Relaxed structures: NbW2S3Se3

In a sheet of NbW2S3Se3, every Nb atom was replaced by V, Hf or Ta. Each began in the structure of NbW2S3Se3, and the atoms and the in-plane lattice relaxed within its symmetry.

A sheet of VW2S3Se3, spin-polarized, relaxed in PBEsol:
9
Lattice="8.5002 0.0057 0 -0.6076 3.1504 0 0 0 16.4183" pbc="T T F"
Se 0.772 1.783 6.545
Se 3.796 0.732 6.552
S 6.247 2.839 6.712
V 1.964 0.379 8.2
W 7.443 1.436 8.235
W 4.444 2.491 8.233
S 0.827 1.793 9.644
S 3.757 0.725 9.69
Se 6.256 2.84 9.968

A sheet of HfW2S3Se3, relaxed in PBEsol:
9
Lattice="8.7985 0.0123 0 -0.6266 3.2487 0 0 0 16.4789" pbc="T T F"
Se 0.663 1.813 6.493
Se 4.057 0.783 6.58
S 6.5 2.939 6.715
W 4.738 2.599 8.245
Hf 1.978 0.382 8.259
W 7.608 1.467 8.26
S 4.037 0.779 9.702
S 0.689 1.818 9.797
Se 6.491 2.937 10

A sheet of TaW2S3Se3, relaxed in PBEsol:
9
Lattice="8.6376 -0.0006 0 -0.6198 3.2135 0 0 0 16.4649" pbc="T T F"
Se 3.931 0.758 6.544
Se 0.718 1.805 6.502
S 6.344 2.89 6.766
Ta 1.996 0.385 8.223
W 7.552 1.457 8.259
W 4.52 2.538 8.253
S 3.89 0.75 9.733
S 0.77 1.815 9.742
Se 6.348 2.891 9.966

A sheet of VW2S3Se3, held on the lattice of NbW2S3Se3, relaxed in PBEsol:
9
Lattice="8.6432 0.0001 0 -0.62 3.2144 0 0 0 16.4642" pbc="T T F"
Se 3.859 0.744 6.591
Se 0.785 1.818 6.587
S 6.349 2.892 6.762
V 1.998 0.385 8.228
W 7.569 1.46 8.254
W 4.511 2.537 8.253
S 0.834 1.828 9.636
S 3.827 0.738 9.687
Se 6.359 2.894 9.962
